Computed properties of Sr2BiSbO6 (R3)

Sr2BiSbO6 was built from SrBiO3 (R3) by replacing 50% of the Bi by Sb in an ordered pattern.

The geometry is from PBEsol (VASP, 520 eV cutoff) under symmetry constraints. Values from the hybrid HSE06 (VASP), the machine-learned potential MACE-MPA-0+D3(BJ) and r2SCAN (VASP) follow a separate relaxation.

Computing times, on virtual CPUs of a shared Intel Xeon server
Method | k-points | One run
PBEsol (VASP) | 5×5×5 | 3 min on 1 CPU
r2SCAN (VASP) | 5×5×5 | 2.6 min on 2 CPUs
DD-RSH-CAM (VASP) | 3×3×3 | 4.2 min on 8 CPUs
HSE06 (VASP) | 3×3×3 | 3.3 min on 16 CPUs
MACE-MPA-0+D3(BJ) | n/a | under 1 s on 1 CPU
One run is the wall time to compute the 10-atom cell from scratch, at fixed geometry with those k-points, plus any analysis of its bands, orbitals and charges, which differs between methods. One run of DD-RSH-CAM (VASP) leaves out the run for its permittivity. Semilocal runs correct the energies, forces and stresses of HSE06 (VASP) for a coarse k-mesh, and a single run's time leaves them out.

Spin-orbit coupling is left out of the properties listed below, though the crystal holds Bi and Sb. The HSE06 k-mesh is coarse, which can put its gap about 0.05 eV off.

The crystal is trigonal (R3). Its primitive cell in extended XYZ format, in Å:
10
Lattice="2.9385 1.6966 5.1853 -2.9385 1.6966 5.1853 0 -3.3931 5.1853" pbc="T T T"
O -0.877 -1.313 9.319
O -0.698 1.416 9.319
O 1.575 -0.103 9.319
O -1.692 0.356 7.018
O 1.154 1.287 7.018
O 0.538 -1.643 7.018
Sr 0 0 0.046
Sr 0 0 11.442
Sb 0 0 8.066
Bi 0 0 3.404

Sr has 6 O at 2.37 to 2.65 Å; Bi has 6 O at 2.37 to 2.41 Å; Sb has 6 O at 2.02 Å.

Property | PBEsol | HSE06 | MACE-MPA-0+D3(BJ) | r2SCAN
Band gap (eV) | 2.91 | 4.10 | n/a | 3.30
Formation energy (eV/atom) | −2.139 | −2.066 | −2.295 | −2.254
Volume per atom (Å³) | 15.51 | 15.62 | 15.71 | 15.62
Mean static permittivity | 17.9 | n/a | n/a | n/a
Bulk modulus (GPa) | 102 | n/a | 97 | 105
Harmonic-mean electron mass (m_e) | 0.968 | 0.857 | n/a | 0.897
Mean electronic permittivity | 4.46 | n/a | n/a | n/a

In PBEsol the gap is indirect; the valence edge is mainly O p; the conduction edge is mainly Bi p and O p.

At 0 K, PBEsol finds no imaginary vibration at the zone centre.